Relaxed structures: Sb2SeTe2

The amount of As in Sb2SeTe2 was varied, by putting it in place of one Sb atom in cells of 65, 35 and 20 atoms. In each cell the atoms and the lattice relaxed.

Sb2SeTe2 (R-3m), relaxed in HSE06+D3 (VASP):
{"group": "R-3m", "cell": {"a": 4.169, "c": 30.285}, "sites": [["Sb", "6c", 0, 0, 0.3919], ["Se", "3a", 0, 0, 0], ["Te", "6c", 0, 0, 0.2181]]}

As substituting for Sb in Sb2SeTe2 (R-3m), 3.85% As, relaxed in HSE06+D3 (VASP):
{"group": "R3", "cell": {"a": 15.018, "c": 30.113}, "sites": [["As", "3a", 0, 0, 0.1404], ["Sb", "3a", 0, 0, 0.9319], ["Sb", "9b", 0.0233, 0.5885, 0.5963], ["Sb", "9b", 0.0273, 0.5915, 0.8142], ["Sb", "9b", 0.051, 0.1793, 0.4788], ["Sb", "9b", 0.0514, 0.179, 0.264], ["Sb", "9b", 0.1026, 0.3593, 0.5979], ["Sb", "9b", 0.1046, 0.3594, 0.8141], ["Sb", "9b", 0.1795, 0.1278, 0.5973], ["Sb", "9b", 0.1799, 0.1276, 0.8124], ["Se", "3a", 0, 0, 0.5383], ["Se", "9b", 0.0259, 0.5909, 0.2047], ["Se", "9b", 0.0523, 0.1809, 0.8712], ["Se", "9b", 0.1025, 0.3588, 0.2052], ["Se", "9b", 0.1785, 0.128, 0.2052], ["Te", "3a", 0, 0, 0.3215], ["Te", "3a", 0, 0, 0.7553], ["Te", "9b", 0.0256, 0.5899, 0.4227], ["Te", "9b", 0.0258, 0.5896, 0.9878], ["Te", "9b", 0.0484, 0.1694, 0.0911], ["Te", "9b", 0.0517, 0.1796, 0.6546], ["Te", "9b", 0.1005, 0.3586, 0.4222], ["Te", "9b", 0.1025, 0.3583, 0.9879], ["Te", "9b", 0.1796, 0.1288, 0.9877], ["Te", "9b", 0.1812, 0.1289, 0.4223]]}

As substituting for Sb in Sb2SeTe2 (R-3m), 3.85% As, relaxed in rVV10 (our DFT code):
{"group": "R3", "cell": {"a": 15.452, "c": 30.354}, "sites": [["As", "3a", 0, 0, 0.7829], ["Sb", "3a", 0, 0, 0.9906], ["Sb", "9b", 0.0261, 0.4361, 0.6574], ["Sb", "9b", 0.0266, 0.4379, 0.4438], ["Sb", "9b", 0.0516, 0.8721, 0.3245], ["Sb", "9b", 0.0522, 0.8723, 0.1119], ["Sb", "9b", 0.1017, 0.7446, 0.6587], ["Sb", "9b", 0.1029, 0.7422, 0.4437], ["Sb", "9b", 0.1788, 0.0511, 0.6578], ["Sb", "9b", 0.1794, 0.0512, 0.4455], ["Se", "3a", 0, 0, 0.3847], ["Se", "9b", 0.0254, 0.4356, 0.0511], ["Se", "9b", 0.0501, 0.873, 0.7181], ["Se", "9b", 0.102, 0.7427, 0.0516], ["Se", "9b", 0.1804, 0.052, 0.0517], ["Te", "3a", 0, 0, 0.1696], ["Te", "3a", 0, 0, 0.5995], ["Te", "9b", 0.0245, 0.4358, 0.2665], ["Te", "9b", 0.0254, 0.434, 0.8361], ["Te", "9b", 0.0505, 0.8709, 0.9336], ["Te", "9b", 0.0523, 0.8711, 0.5027], ["Te", "9b", 0.1022, 0.7435, 0.8357], ["Te", "9b", 0.1029, 0.7438, 0.2667], ["Te", "9b", 0.1703, 0.0486, 0.8339], ["Te", "9b", 0.1796, 0.0516, 0.2666]]}

As substituting for Sb in Sb2SeTe2 (R-3m), 3.85% As, relaxed in r2SCAN+D3(BJ) (our DFT code):
{"group": "R3", "cell": {"a": 15.093, "c": 30.602}, "sites": [["As", "3a", 0, 0, 0.782], ["Sb", "3a", 0, 0, 0.992], ["Sb", "9b", 0.026, 0.4359, 0.6592], ["Sb", "9b", 0.0263, 0.438, 0.4418], ["Sb", "9b", 0.0517, 0.8721, 0.3263], ["Sb", "9b", 0.0523, 0.8725, 0.1101], ["Sb", "9b", 0.1016, 0.7448, 0.6606], ["Sb", "9b", 0.1025, 0.7419, 0.4417], ["Sb", "9b", 0.1788, 0.0513, 0.6597], ["Sb", "9b", 0.1793, 0.051, 0.4436], ["Se", "3a", 0, 0, 0.3847], ["Se", "9b", 0.0255, 0.4358, 0.0512], ["Se", "9b", 0.0504, 0.8725, 0.7178], ["Se", "9b", 0.1018, 0.7426, 0.0517], ["Se", "9b", 0.1806, 0.0522, 0.0518], ["Te", "3a", 0, 0, 0.1666], ["Te", "3a", 0, 0, 0.6027], ["Te", "9b", 0.025, 0.4358, 0.2697], ["Te", "9b", 0.0252, 0.4337, 0.833], ["Te", "9b", 0.0508, 0.8712, 0.9366], ["Te", "9b", 0.0523, 0.8711, 0.4996], ["Te", "9b", 0.1023, 0.7434, 0.8325], ["Te", "9b", 0.1028, 0.7436, 0.2698], ["Te", "9b", 0.1698, 0.0485, 0.8309], ["Te", "9b", 0.1796, 0.0515, 0.2697]]}

As substituting for Sb in Sb2SeTe2 (R-3m), 7.14% As, relaxed in HSE06+D3 (VASP):
{"group": "R3", "cell": {"a": 11.009, "c": 30.19}, "sites": [["As", "3a", 0, 0, 0.4596], ["Sb", "3a", 0, 0, 0.2494], ["Sb", "9b", 0.0452, 0.806, 0.9158], ["Sb", "9b", 0.0456, 0.807, 0.1323], ["Sb", "9b", 0.1423, 0.4297, 0.2488], ["Sb", "9b", 0.1459, 0.4269, 0.466], ["Se", "3a", 0, 0, 0.8563], ["Se", "9b", 0.0474, 0.8103, 0.5235], ["Se", "9b", 0.1438, 0.4279, 0.8569], ["Te", "3a", 0, 0, 0.0747], ["Te", "3a", 0, 0, 0.6393], ["Te", "9b", 0.0487, 0.8095, 0.3061], ["Te", "9b", 0.0503, 0.8114, 0.7415], ["Te", "9b", 0.1412, 0.4282, 0.6397], ["Te", "9b", 0.1535, 0.442, 0.0766]]}

As substituting for Sb in Sb2SeTe2 (R-3m), 7.14% As, relaxed in rVV10 (our DFT code):
{"group": "R3", "cell": {"a": 11.329, "c": 30.128}, "sites": [["As", "3a", 0, 0, 0.6837], ["Sb", "3a", 0, 0, 0.8917], ["Sb", "9b", 0.0467, 0.2371, 0.5592], ["Sb", "9b", 0.0515, 0.24, 0.3455], ["Sb", "9b", 0.1404, 0.7124, 0.8921], ["Sb", "9b", 0.1409, 0.7133, 0.6792], ["Se", "3a", 0, 0, 0.2861], ["Se", "9b", 0.0492, 0.239, 0.9524], ["Se", "9b", 0.1453, 0.7137, 0.2864], ["Te", "3a", 0, 0, 0.0712], ["Te", "3a", 0, 0, 0.5004], ["Te", "9b", 0.0451, 0.2263, 0.7359], ["Te", "9b", 0.0453, 0.238, 0.1668], ["Te", "9b", 0.1426, 0.7151, 0.5004], ["Te", "9b", 0.1444, 0.7167, 0.0711]]}

As substituting for Sb in Sb2SeTe2 (R-3m), 7.14% As, relaxed in r2SCAN+D3(BJ) (our DFT code):
{"group": "R3", "cell": {"a": 11.062, "c": 30.346}, "sites": [["As", "3a", 0, 0, 0.9684], ["Sb", "3a", 0, 0, 0.1791], ["Sb", "9b", 0.0463, 0.237, 0.8467], ["Sb", "9b", 0.052, 0.2399, 0.6294], ["Sb", "9b", 0.14, 0.7122, 0.1795], ["Sb", "9b", 0.1408, 0.713, 0.963], ["Se", "3a", 0, 0, 0.572], ["Se", "9b", 0.0492, 0.2389, 0.2382], ["Se", "9b", 0.1445, 0.7136, 0.5719], ["Te", "3a", 0, 0, 0.3539], ["Te", "3a", 0, 0, 0.7893], ["Te", "9b", 0.0449, 0.2254, 0.0186], ["Te", "9b", 0.0459, 0.2382, 0.4555], ["Te", "9b", 0.1427, 0.7153, 0.7891], ["Te", "9b", 0.1446, 0.717, 0.3538]]}

As substituting for Sb in Sb2SeTe2 (R-3m), 12.5% As, relaxed in HSE06+D3 (VASP):
{"group": "R3m", "cell": {"a": 8.299, "c": 30.111}, "sites": [["As", "3a", 0, 0, 0.6003], ["Sb", "3a", 0, 0, 0.3889], ["Sb", "9b", 0.1674, 0.3348, 0.7264], ["Sb", "9b", 0.1694, 0.3388, 0.9429], ["Se", "3a", 0, 0, 0.0012], ["Se", "9b", 0.0002, 0.5001, 0.9988], ["Te", "3a", 0, 0, 0.2179], ["Te", "3a", 0, 0, 0.7843], ["Te", "9b", 0.015, 0.5075, 0.2185], ["Te", "9b", 0.1673, 0.3345, 0.1158]]}

As substituting for Sb in Sb2SeTe2 (R-3m), 12.5% As, relaxed in rVV10 (our DFT code):
{"group": "R3m", "cell": {"a": 8.539, "c": 30.057}, "sites": [["As", "3a", 0, 0, 0.1003], ["Sb", "3a", 0, 0, 0.8913], ["Sb", "9b", 0.0002, 0.5001, 0.8942], ["Sb", "9b", 0.1686, 0.3371, 0.4408], ["Se", "3a", 0, 0, 0.501], ["Se", "9b", 0.1686, 0.3372, 0.8322], ["Te", "3a", 0, 0, 0.2873], ["Te", "3a", 0, 0, 0.7147], ["Te", "9b", 0.0126, 0.5063, 0.716], ["Te", "9b", 0.1675, 0.3349, 0.6186]]}

As substituting for Sb in Sb2SeTe2 (R-3m), 12.5% As, relaxed in r2SCAN+D3(BJ) (our DFT code):
{"group": "R3m", "cell": {"a": 8.333, "c": 30.364}, "sites": [["As", "3a", 0, 0, 0.1018], ["Sb", "3a", 0, 0, 0.8894], ["Sb", "9b", 0.1668, 0.3337, 0.2256], ["Sb", "9b", 0.1688, 0.3377, 0.4429], ["Se", "3a", 0, 0, 0.5011], ["Se", "9b", 0.168, 0.336, 0.8322], ["Te", "3a", 0, 0, 0.2836], ["Te", "3a", 0, 0, 0.7182], ["Te", "9b", 0.0141, 0.507, 0.7192], ["Te", "9b", 0.1673, 0.3345, 0.6153]]}
